Relaxed structures: NiV2O6

One point defect at a time was put into NiV2O6: V vacancy; O interstitial. The perfect cell has 36 atoms. Its lattice was held, and the atoms relaxed.

NiV2O6 (C2/c), spin-polarized, relaxed in HSE06:
{"group": "C2/c", "cell": {"a": 9.91, "b": 8.928, "c": 5.752, "beta": 110.97}, "sites": [["Ni", "4e", 0, 0.0852, 0.25], ["O", "8f", 0.1154, 0.0792, 0.6388], ["O", "8f", 0.1405, 0.4891, 0.9453], ["O", "8f", 0.1461, 0.238, 0.2263], ["V", "8f", 0.204, 0.4094, 0.2433]]}

NiV2O6 (C2/c), spin-polarized, relaxed in PBEsol:
{"group": "C2/c", "cell": {"a": 9.803, "b": 8.795, "c": 5.685, "beta": 111.06}, "sites": [["Ni", "4e", 0, 0.0828, 0.25], ["O", "8f", 0.1093, 0.081, 0.6367], ["O", "8f", 0.1393, 0.4823, 0.9371], ["O", "8f", 0.145, 0.2303, 0.2324], ["V", "8f", 0.2051, 0.4066, 0.2429]]}

NiV2O6 (C2/c), spin-polarized, relaxed in r2SCAN:
{"group": "C2/c", "cell": {"a": 9.853, "b": 8.846, "c": 5.723, "beta": 110.99}, "sites": [["Ni", "4e", 0, 0.083, 0.25], ["O", "8f", 0.1123, 0.0812, 0.6386], ["O", "8f", 0.1386, 0.4875, 0.9416], ["O", "8f", 0.146, 0.2318, 0.2268], ["V", "8f", 0.2042, 0.4072, 0.2426]]}

A neutral V vacancy in NiV2O6 (C2/c), 36-atom cell, spin-polarized, relaxed in HSE06:
35
Lattice="-2.8939 -4.4641 -5.3731 -2.8939 4.4641 -5.3731 7.0165 4.4641 -5.3675" pbc="T T T"
O 1.185 5.396 -12.558
O 1.175 2.554 -12.283
O -1.807 2.173 -12.089
Ni -0.28 3.717 -12.055
V 2.715 5.334 -11.973
O 3.395 6.834 -11.878
O -2.345 0.119 -10.408
O 2.6 4.596 -10.369
O -0.013 3.688 -10.158
Ni 3.629 0.703 -9.383
O 2.145 2.063 -9.416
V 1.552 3.562 -9.439
V -3.347 -0.824 -9.31
O 2.45 -0.643 -8.479
O 4.6 4.593 -8.349
O -0.513 0.235 -8.199
O 1.427 4.161 -7.826
O -3.376 -0.134 -7.701
O -1.119 5.111 -7.243
V -0.377 0.883 -6.785
O -0.939 2.517 -6.797
Ni -2.356 3.728 -6.706
V 0.506 5.147 -6.67
V 4.59 5.368 -6.74
O 1.277 0.544 -6.192
O 6.251 5.009 -6.121
O 3.53 4.6 -5.884
O -1.417 -0.039 -5.646
O -1.996 3.747 -4.538
O 2.791 1.89 -4.294
O -1.947 -2.305 -4.184
V -1.412 -0.768 -4.076
Ni 1.486 0.694 -4.11
O 0.072 2.093 -3.915
O 0.177 -0.693 -3.463

A neutral V vacancy in NiV2O6 (C2/c), 36-atom cell, spin-polarized, relaxed in r2SCAN:
35
Lattice="-2.8751 -4.4231 -5.3436 -2.8751 4.4231 -5.3436 6.9779 4.4231 -5.3418" pbc="T T T"
O 1.135 5.308 -12.553
O 1.23 2.539 -12.303
Ni -0.252 3.689 -12.121
O -1.751 2.253 -11.985
V 2.688 5.281 -11.933
O 3.366 6.798 -11.893
O 3.302 0.551 -11.348
O -2.287 0.123 -10.282
O 2.576 4.633 -10.296
O -0.026 3.608 -10.193
O 2.182 2.056 -9.383
V 1.52 3.55 -9.398
V -3.309 -0.86 -9.257
Ni 3.583 0.66 -9.301
O 2.447 -0.605 -8.548
O 4.57 4.473 -8.289
O -0.537 0.271 -8.213
O 1.351 4.114 -7.776
O -3.34 -0.217 -7.615
O -1.147 5.172 -6.939
V -0.4 0.898 -6.771
O -0.925 2.539 -6.745
V 4.532 5.305 -6.695
Ni -2.336 3.742 -6.607
V 0.522 5.164 -6.58
O 1.306 0.6 -6.248
O 3.389 4.626 -5.833
O -1.39 -0.075 -5.613
O -2.004 3.705 -4.514
Ni 1.488 0.664 -4.308
O -1.862 -2.367 -4.132
V -1.348 -0.803 -4.029
O 2.788 1.721 -4.032
O 0.064 1.982 -3.983
O 0.275 -0.655 -3.422

A neutral O interstitial in NiV2O6 (C2/c), 36-atom cell, spin-polarized, relaxed in HSE06:
37
Lattice="-2.8939 -4.4641 -5.3731 -2.8939 4.4641 -5.3731 7.0165 4.4641 -5.3675" pbc="T T T"
O 1.041 5.135 -12.701
O 1.139 2.278 -12.317
O -1.832 2.328 -12.056
Ni -0.34 3.678 -12.139
V 2.597 5.234 -12.078
O 3.17 6.756 -12.012
O -2.384 0.117 -10.491
O 2.596 4.52 -10.475
O 0 3.75 -10.067
V 0.612 -0.811 -9.454
V -3.409 -0.812 -9.412
Ni 3.497 0.684 -9.409
V 1.53 3.637 -9.39
O 2.045 2.098 -9.291
O 2.169 -0.726 -8.836
O 4.521 4.409 -8.364
O -0.448 0.034 -8.334
O -3.399 -0.167 -7.782
O 1.53 4.362 -7.798
O -1.042 5.16 -7.449
O -0.809 2.466 -7.039
V -0.363 0.918 -6.814
Ni -2.402 3.716 -6.761
V 4.544 5.207 -6.801
V 0.47 5.281 -6.73
O 1.183 0.726 -6.196
O 6.086 5.105 -6.144
O 3.483 4.388 -5.666
O -1.472 0.317 -5.608
O -1.476 -2.176 -5.304
O -2.061 3.719 -4.687
V -1.395 -0.749 -4.204
O 3.022 2.116 -4.239
Ni 1.549 0.777 -4.129
O -1.976 -2.506 -4.022
O 0.069 2.142 -3.979
O 0.101 -0.637 -3.559

A neutral O interstitial in NiV2O6 (C2/c), 36-atom cell, spin-polarized, relaxed in PBEsol:
37
Lattice="-2.8591 -4.3974 -5.3052 -2.8591 4.3974 -5.3052 6.9443 4.3974 -5.3062" pbc="T T T"
O 1.007 5.073 -12.581
O 1.095 2.292 -12.167
Ni -0.316 3.648 -11.996
O -1.794 2.388 -11.945
V 2.578 5.168 -11.917
O 3.203 6.697 -11.945
O 3.198 0.637 -11.362
O -2.366 0.212 -10.276
O 2.548 4.564 -10.272
O -0.033 3.667 -9.954
V -3.383 -0.823 -9.282
V 0.613 -0.837 -9.308
Ni 3.485 0.663 -9.311
O 2.108 2.047 -9.188
V 1.511 3.589 -9.228
O 2.206 -0.721 -8.72
O 4.439 4.296 -8.27
O -0.468 0.043 -8.228
O -3.379 -0.294 -7.606
O 1.472 4.271 -7.614
O -1.098 5.115 -7.397
O -0.799 2.514 -6.954
V -0.344 0.941 -6.717
Ni -2.369 3.683 -6.71
V 4.487 5.134 -6.714
V 0.409 5.272 -6.603
O 1.24 0.723 -6.12
O 3.431 4.296 -5.594
O -1.483 0.331 -5.537
O -1.42 -2.185 -5.32
O -2.088 3.63 -4.659
V -1.378 -0.769 -4.155
O 2.998 1.991 -4.178
Ni 1.543 0.734 -4.094
O -1.884 -2.586 -4.028
O 0.123 2.062 -4.006
O 0.148 -0.619 -3.517

A neutral O interstitial in NiV2O6 (C2/c), 36-atom cell, spin-polarized, relaxed in r2SCAN:
37
Lattice="-2.8751 -4.4231 -5.3436 -2.8751 4.4231 -5.3436 6.9779 4.4231 -5.3418" pbc="T T T"
O 1.02 5.106 -12.644
O 1.128 2.305 -12.264
Ni -0.327 3.666 -12.079
O -1.819 2.376 -12.01
V 2.588 5.199 -11.997
O 3.178 6.736 -11.971
O 3.199 0.649 -11.454
O -2.367 0.169 -10.389
O 2.584 4.516 -10.376
O -0.022 3.688 -10.014
V 0.613 -0.835 -9.395
Ni 3.494 0.661 -9.369
V -3.389 -0.816 -9.347
V 1.519 3.593 -9.31
O 2.065 2.041 -9.233
O 2.193 -0.736 -8.793
O -0.471 0.01 -8.286
O 4.471 4.34 -8.322
O -3.375 -0.219 -7.691
O 1.514 4.313 -7.708
O -1.07 5.136 -7.432
O -0.799 2.497 -7.027
V -0.359 0.928 -6.781
V 4.513 5.172 -6.764
Ni -2.382 3.7 -6.746
V 0.443 5.275 -6.672
O 1.21 0.73 -6.169
O -1.489 0.344 -5.575
O 3.444 4.352 -5.633
O -1.459 -2.179 -5.332
O -2.072 3.662 -4.673
V -1.392 -0.758 -4.188
O 3.024 2.025 -4.237
Ni 1.545 0.744 -4.119
O -1.924 -2.551 -4.022
O 0.099 2.087 -3.985
O 0.126 -0.636 -3.545
